Relaxed structures: AsTeS2

The amount of I in AsTeS2 was varied, by putting it in place of one S atom (site 1 of 4) in cells of 32, 16 and 8 atoms. In each cell the atoms and the lattice relaxed.

AsTeS2 (P1), relaxed in r2SCAN+D3(BJ) (our DFT code):
8
Lattice="4.7116 -0.3943 -0.1019 -0.6383 5.9342 0.2116 -2.5593 0.3652 8.6004" pbc="T T T"
S 0.283 3.924 0.669
S 3.728 0.15 1.547
Te 0.355 0.197 3.612
Te -0.807 3.442 4.095
S 2.557 3.157 5.974
S 0.168 5.805 7.16
As -0.645 3.756 7.764
As -2.159 0.501 8.501

AsTeS2 (P1), relaxed in rVV10 (our DFT code):
8
Lattice="4.5274 -0.3113 -0.1125 -0.5019 5.9967 0.31 -2.4645 0.4639 8.5751" pbc="T T T"
S 0.421 3.998 0.846
S 3.536 0.41 1.498
Te 0.288 0.283 3.661
Te -0.801 3.504 4.065
S 2.465 3.207 6.053
S 0.265 5.988 7.123
As -0.452 3.858 7.812
As -2.013 0.654 8.453

I substituting for S (site 1 of 4) in AsTeS2 (P1), 6.25% I, relaxed in r2SCAN+D3(BJ) (our DFT code):
32
Lattice="9.0258 5.707 -0.2406 -1.9059 5.5482 -8.3227 1.5687 6.1242 9.0413" pbc="T T T"
S 6.045 11.595 -6.709
Te 7.335 11.15 -4.731
Te 6.511 8.544 -4.225
Te 1.941 8.949 -4.173
S 0.943 3.417 -2.6
S 5.145 8.973 -2.295
S 0.441 9.229 -2.305
S 3.224 5.714 -1.525
S 7.369 11.269 -1.294
S 2.688 11.524 -1.155
As 2.578 3.572 -1.036
As 2.031 9.384 -0.67
As 6.644 9.23 -0.603
As 6.508 15.049 -0.105
As 4.772 6.092 0.096
As 0.224 5.915 0.192
As 4.433 11.844 0.286
S 0.942 3.817 0.697
S 5.279 3.94 0.7
S 4.993 9.732 0.905
S 0.64 9.712 1.099
S 3.274 6.478 1.764
S 8.067 12.234 1.811
S 3.094 12.384 2.051
Te 8.635 8.908 3.148
Te 9.355 11.441 3.676
Te 4.54 6.035 3.765
Te 4.463 11.867 3.948
Te 3.595 9.282 4.297
I 6.882 8.948 6.094
S 9.037 11.521 7.405
As 1.791 6.266 9.028

I substituting for S (site 1 of 4) in AsTeS2 (P1), 6.25% I, relaxed in rVV10 (our DFT code):
32
Lattice="8.7033 5.7925 -0.0829 -1.9184 5.534 -8.2023 1.5912 6.3424 9.0637" pbc="T T T"
S 3.412 9.555 -7.359
Te 6.957 11.55 -4.422
Te 6.233 8.809 -4.217
Te 1.763 8.877 -4.006
S 0.913 3.133 -2.393
S 4.905 8.977 -2.164
S 0.312 9.041 -2.029
S 3.142 5.708 -1.495
S 7.175 11.445 -1.23
S 2.544 11.548 -1.029
As 2.656 3.491 -0.923
As 6.53 9.309 -0.539
As 1.917 9.394 -0.364
As 0.313 0.342 -0.03
As 6.521 15.37 0.062
As 4.711 6.197 0.17
As 0.295 6.026 0.3
As 4.372 11.964 0.403
S 0.843 3.874 1.006
S 4.92 9.819 1.096
S 0.45 9.982 1.4
S 7.624 6.537 1.719
S 3.16 6.583 1.858
S 7.586 12.589 1.913
S 3.03 12.622 2.199
Te 8.226 9.319 3.355
Te 4.345 6.1 3.963
Te 8.783 11.981 3.984
Te 4.311 11.992 4.19
Te 3.344 9.327 4.338
I 6.582 9.113 6.15
S 8.887 11.959 7.412

I substituting for S (site 1 of 4) in AsTeS2 (P1), 12.5% I, relaxed in r2SCAN+D3(BJ) (our DFT code):
16
Lattice="4.1916 5.8197 0.1738 4.3771 -5.8595 -0.7439 -1.6643 -0.4362 -8.8422" pbc="T T T"
As 2.928 -0.199 -8.958
S 3.093 -2.413 -8.277
S 3.535 3.49 -8.081
S 5.867 0.187 -7.808
S 1.454 0.538 -7.355
Te 2.018 -2.751 -5.657
Te 7.017 -0.136 -5.704
Te 2.679 -0.07 -5.369
Te 1.75 3.085 -4.949
S 5.277 -2.844 -3.404
I 4.818 2.721 -2.864
S 7.216 -0.348 -2.164
S 3.098 -0.36 -1.754
As 2.51 3.294 -1.14
As 2.815 -2.392 -0.771
As 0.391 0.16 -0.15

I substituting for S (site 1 of 4) in AsTeS2 (P1), 12.5% I, relaxed in rVV10 (our DFT code):
16
Lattice="4.2173 5.9391 0.2144 4.3957 -5.977 -0.8102 -1.6424 -0.5319 -8.7755" pbc="T T T"
As 3.021 -0.292 -8.97
S 3.199 -2.563 -8.236
S 3.582 3.492 -7.942
S 5.922 0.163 -7.807
S 1.52 0.492 -7.342
Te 2.109 -2.857 -5.632
Te 7.058 -0.17 -5.618
Te 2.724 -0.082 -5.268
Te 1.748 3.093 -4.902
S 5.231 -2.968 -3.38
I 4.832 2.661 -2.777
S 7.248 -0.352 -2.287
S 3.084 -0.381 -1.828
As 2.477 3.385 -1.037
As 2.82 -2.461 -0.806
As 0.428 0.175 -0.199

I substituting for S (site 1 of 4) in AsTeS2 (P1), 25% I, relaxed in r2SCAN+D3(BJ) (our DFT code):
8
Lattice="3.8564 -0.4748 -0.0547 -0.8125 6.5426 -0.1714 2.1181 -0.6744 9.4572" pbc="T T T"
S 0.006 4.463 0.729
S 3.152 0.603 1.158
Te 3.744 0.445 3.54
Te 2.466 4.567 4.2
I 1.89 1.605 6.852
S 4.306 4.399 7.556
As 4.293 2.521 8.773
As 2.064 5.768 9.032

I substituting for S (site 1 of 4) in AsTeS2 (P1), 25% I, relaxed in rVV10 (our DFT code):
8
Lattice="3.8919 -0.3557 -0.0998 -0.6127 6.5596 -0.0891 2.0271 -0.5038 9.4583" pbc="T T T"
S 0.197 4.46 0.815
S 3.122 0.77 1.154
Te 3.652 0.523 3.607
Te 2.642 4.562 4.244
I 2.01 1.791 6.784
S 4.397 4.76 7.54
As 4.365 2.836 8.771
As 2.78 -0.548 9.202

I substituting for S (site 1 of 4) in AsTeS2 (P1), 25% I, relaxed in LDA (GPAW):
8
Lattice="3.6467 -0.5129 -0.0787 -0.8547 6.3561 -0.1549 1.9455 -0.676 9.0917" pbc="T T T"
S 0.073 4.373 0.778
S 3.166 0.634 1.061
Te 3.308 0.345 3.494
Te 2.069 4.231 4.014
I 1.668 1.531 6.545
S 3.923 4.224 7.175
As 3.703 2.44 8.524
As 3.024 -0.766 8.723
